Crystal record: Ge3SSe3Te2 (P3m1)

Ge3SSe3Te2 was built from Hf3SSe3Te2 (P3m1; itself made from HfSe2 by substitution) by replacing Hf by Ge.

How was it computed?
We optimised the atoms and lattice with plane-wave r2SCAN+D3(BJ) in VASP, keeping the symmetry. We then ran the hybrid HSE06+D3(BJ) (VASP) and the hybrid N12-SX (VASP) on the result. For comparison we relaxed it with rev-vdW-DF2 (VASP).

Computing times, on virtual CPUs of a shared AMD EPYC server
Method | k-points | One run
r2SCAN+D3(BJ) (VASP) | 11×11×2 | not given
r2SCAN+D3(BJ) (GPAW) | 11×11×2 | 2.4 min on 4 CPUs
rev-vdW-DF2 (VASP) | 11×11×2 | not given
TM (VASP) | 11×11×2 | not given
HSE06+D3(BJ) (VASP) | 10×10×2 | not given
N12-SX (VASP) | 10×10×2 | not given
One run is the wall time to compute the 9-atom cell from scratch, at fixed geometry with those k-points, plus any analysis of its bands, orbitals and charges, which differs between methods. HSE06+D3(BJ) (VASP) takes its exact exchange from every second k-point along each axis. N12-SX (VASP) takes its exact exchange from every second k-point along each axis.

The formation energy's elemental references include the S8 molecule. HSE06+D3(BJ) tends to make a metal's bands too wide and its moments too large, so a GGA is often nearer to measurement. N12-SX tends to make a metal's bands too wide and its moments too large, so a GGA is often nearer to measurement. N12-SX is a screened hybrid of the Minnesota family, on a nonseparable gradient form that was fitted to molecules and solids. The density of states is a broadened average over interpolated bands, and can be 20% or more from the value at the Fermi level itself.

Where are the atoms?
The crystal is trigonal (P3m1). Its primitive cell in JSON:
{"lattice_angstrom": [[3.6106, 0.0, 0.0], [-1.8053, 3.1269, 0.0], [0.0, 0.0, 19.0555]], "species": ["S", "Se", "Se", "Se", "Te", "Te", "Ge", "Ge", "Ge"], "fractional": [[0.0, 0.0, 0.2573], [0.6667, 0.3333, 0.4058], [0.0, 0.0, 0.9131], [0.6667, 0.3333, 0.7565], [0.6667, 0.3333, 0.0892], [0.0, 0.0, 0.5804], [0.3333, 0.6667, 0.99], [0.3333, 0.6667, 0.328], [0.3333, 0.6667, 0.6797]]}

What does the calculation predict?
Property | r2SCAN+D3(BJ) | HSE06+D3(BJ) | rev-vdW-DF2 | N12-SX
Formation energy (eV/atom) | −0.082 | n/a | −0.087 | n/a
Volume per atom (Å³) | 23.90 | n/a | 23.75 | n/a
Density of states at E_F (states/eV per atom) | 0.42 | 0.34 | 0.52 | 0.35

It has no band gap in r2SCAN+D3(BJ), and the states at the Fermi level are mainly Te p and Se p. It has none in HSE06+D3(BJ) or N12-SX either.